Relaxed structures from a DFT study of Y on Mg's site in MgF2 (P42/mnm)

They can include metastable forms and reference structures, such as a clean host or a free molecule. Learned potentials proposed many of the starting structures, and made any amorphous part.

A periodic cell (F52Mg25Y, charge -1), relaxed in HSE06:
78
Lattice="9.2388 0 -3.0447 0 4.6194 -9.1341 4.6194 9.2388 0" pbc="T T T"
Mg 7.021 7.033 -10.736
F 10.26 8.395 -10.566
F 8.396 10.217 -10.592
Mg 11.488 11.481 -10.623
F 10.148 12.928 -10.639
F 8.078 5.308 -10.276
Mg 4.64 4.669 -9.143
F 1.74 5.944 -9.135
F 10.638 6.011 -9.144
F 5.965 6.1 -9.112
F 3.249 7.886 -9.102
F 7.858 7.871 -9.105
Mg 9.25 9.249 -9.107
Mg 4.629 9.269 -9.136
F 10.635 10.631 -9.073
F 6.015 10.696 -9.149
F 12.512 12.32 -9.08
F 7.831 12.507 -9.124
Mg 9.254 4.533 -8.992
F 12.961 10.098 -7.656
F 5.558 3.73 -7.649
F 3.76 5.559 -7.578
Mg 6.939 6.923 -7.631
Mg 2.379 6.978 -7.582
F 10.192 8.334 -7.597
F 5.564 8.372 -7.612
F 3.714 10.151 -7.62
F 8.319 10.153 -7.603
Mg 11.552 11.517 -7.56
Mg 6.939 11.574 -7.618
F 0.927 3.746 -7.502
F 8.344 5.509 -7.55
F 3.22 3.218 -6.109
F 7.861 3.239 -6.101
Mg 4.638 4.609 -6.112
F 6.054 6.011 -6.087
F 10.645 6.006 -6.133
F 3.28 7.825 -6.061
F 7.877 7.836 -6.123
Mg 4.646 9.261 -6.127
Mg 9.269 9.251 -6.092
F 6.024 10.672 -6.095
F 10.576 10.697 -6.094
Mg 9.267 4.612 -6.044
F 12.726 9.941 -4.948
F 5.451 3.652 -4.668
F 5.617 8.345 -4.666
Mg 2.359 2.296 -4.568
F 10.279 3.762 -4.601
F 3.727 5.496 -4.585
F 8.421 5.582 -4.585
Mg 11.514 6.841 -4.582
Mg 2.335 6.894 -4.578
Mg 6.994 6.917 -4.591
F 10.164 8.299 -4.587
F 8.315 10.102 -4.577
Mg 7.034 2.413 -4.469
F 0.961 3.687 -4.495
Mg 4.673 9.145 -3.178
F 5.984 1.392 -3.053
F 3.293 3.209 -3.083
Mg 4.747 4.592 -3.064
F 5.967 6.152 -3.066
F 3.288 7.708 -3.08
F 7.875 7.838 -3.064
Mg 9.271 9.219 -3.059
Y 9.067 0.339 -3.045
F 1.421 1.399 -3.041
F 7.239 3.912 -3.035
Mg 9.159 4.429 -3.017
F 10.614 5.944 -3.033
F 12.343 7.782 -3.039
F 3.756 0.912 -1.567
F 5.586 8.386 -1.617
Mg 2.421 2.365 -1.549
F 3.727 5.514 -1.544
Mg 6.97 6.953 -1.541
F 5.431 3.662 -1.437

A periodic cell (F52Mg25Y, charge -1), relaxed in DD-RSH-CAM:
78
Lattice="9.2388 0 -3.0447 0 4.6194 -9.1341 4.6194 9.2388 0" pbc="T T T"
Mg 7.004 7.035 -10.732
F 10.256 8.403 -10.56
F 8.378 10.189 -10.589
Mg 11.48 11.485 -10.632
F 10.137 12.938 -10.638
F 8.126 5.314 -10.277
Mg 4.645 4.667 -9.138
F 1.739 5.972 -9.135
F 10.662 6.014 -9.139
F 5.988 6.09 -9.11
F 3.248 7.892 -9.102
F 7.847 7.864 -9.105
Mg 9.253 9.247 -9.108
Mg 4.621 9.279 -9.131
F 10.633 10.643 -9.081
F 6.019 10.702 -9.14
F 12.485 12.327 -9.073
F 7.827 12.501 -9.127
Mg 9.252 4.527 -8.99
F 12.98 10.097 -7.667
F 5.537 3.729 -7.639
F 3.765 5.557 -7.583
Mg 6.944 6.923 -7.631
Mg 2.384 6.988 -7.579
F 10.174 8.333 -7.602
F 5.553 8.374 -7.616
F 8.33 10.148 -7.602
F 3.717 10.153 -7.614
Mg 11.548 11.518 -7.566
Mg 6.947 11.569 -7.615
F 0.928 3.741 -7.494
F 8.359 5.5 -7.546
F 3.215 3.214 -6.106
F 7.851 3.228 -6.102
Mg 4.631 4.619 -6.113
F 6.058 6.024 -6.094
F 10.646 6.014 -6.126
F 3.275 7.825 -6.063
F 7.867 7.83 -6.116
Mg 9.271 9.247 -6.094
Mg 4.653 9.258 -6.131
F 6.044 10.662 -6.094
F 10.599 10.681 -6.101
Mg 9.267 4.61 -6.043
F 12.769 9.94 -4.952
F 5.449 3.67 -4.673
F 5.599 8.335 -4.661
Mg 2.364 2.296 -4.566
F 10.281 3.771 -4.614
F 3.74 5.502 -4.581
F 8.399 5.548 -4.587
Mg 11.508 6.847 -4.579
Mg 2.333 6.894 -4.578
Mg 6.993 6.911 -4.591
F 10.152 8.308 -4.586
F 8.333 10.107 -4.582
Mg 7.016 2.412 -4.476
F 0.952 3.685 -4.497
Mg 4.669 9.143 -3.183
F 5.963 1.413 -3.055
F 3.292 3.207 -3.081
Mg 4.751 4.596 -3.062
F 5.996 6.135 -3.064
F 3.263 7.714 -3.091
F 7.873 7.831 -3.063
Mg 9.264 9.226 -3.057
Y 9.082 0.332 -3.045
F 1.45 1.4 -3.049
F 7.214 3.875 -3.029
Mg 9.134 4.405 -3.018
F 10.615 5.963 -3.034
F 12.337 7.79 -3.039
F 3.768 0.915 -1.556
F 5.581 8.377 -1.628
Mg 2.426 2.373 -1.548
F 3.732 5.525 -1.539
Mg 6.971 6.946 -1.537
F 5.425 3.684 -1.43
